Computed properties of RbErS2 (P63/mmc)

This crystal was derived from CsErS2 (P63/mmc) by replacing Cs by Rb.

Method
We optimised the atoms and lattice with plane-wave PBEsol, keeping the symmetry. We then ran the hybrid HSE06 on the result. For comparison we relaxed it with the machine-learned potential PET-OMat-S.

Computing times, on virtual CPUs of a shared Intel Xeon server
Method | k-points | One run
PBEsol | 10×10×2 | 33 s on 6 CPUs
HSE06 | 10×10×2 | 3.8 min on 12 CPUs
HISS | 6×6×1 | 5.4 min on 2 CPUs
PET-OMat-S | n/a | under 1 s on 1 CPU
One run is the wall time to compute the 8-atom cell from scratch, at fixed geometry with those k-points, plus any analysis of its bands, orbitals and charges, which differs between methods.

The formation energy's elemental references include the S8 molecule. PBEsol: Without U the 4f levels lie too near the Fermi level. HSE06: An open 4f shell can settle in one of several states, which need not be the lowest. The spins were started parallel, and another order may lie lower.

Structure
The crystal is hexagonal (P63/mmc). Its primitive cell in extended XYZ format, in Å:
8
Lattice="4.0146 0 0 -2.0073 3.4767 0 0 0 14.9693" pbc="T T T"
S 0 2.318 8.909
S 2.007 1.159 6.06
S 2.007 1.159 1.425
S 0 2.318 13.545
Rb 0 2.318 3.742
Rb 2.007 1.159 11.227
Er 0 0 0
Er 0 0 7.485

Rb has 6 S at 3.28 Å; Er has 6 S at 2.72 Å.

Properties
Property | PBEsol | HSE06 | PET-OMat-S
Band gap (eV) | 0.16 | 3.22 | n/a
Formation energy (eV/atom) | −1.810 | n/a | −1.859
Spin moment per atom (μB) | 0.75 | 0.75 | n/a
Volume per atom (Å³) | 26.12 | n/a | 27.11
Bulk modulus (GPa) | n/a | n/a | 43

The PBEsol gap is so narrow that the bands may be crossed or inverted.

Experiment
A sample of this composition has been made, with a cell that fits R-3m (quoted by Havlák et al., 2015).

Stability
At 0 K, PET-OMat-S finds no imaginary vibration in a supercell of 32 atoms.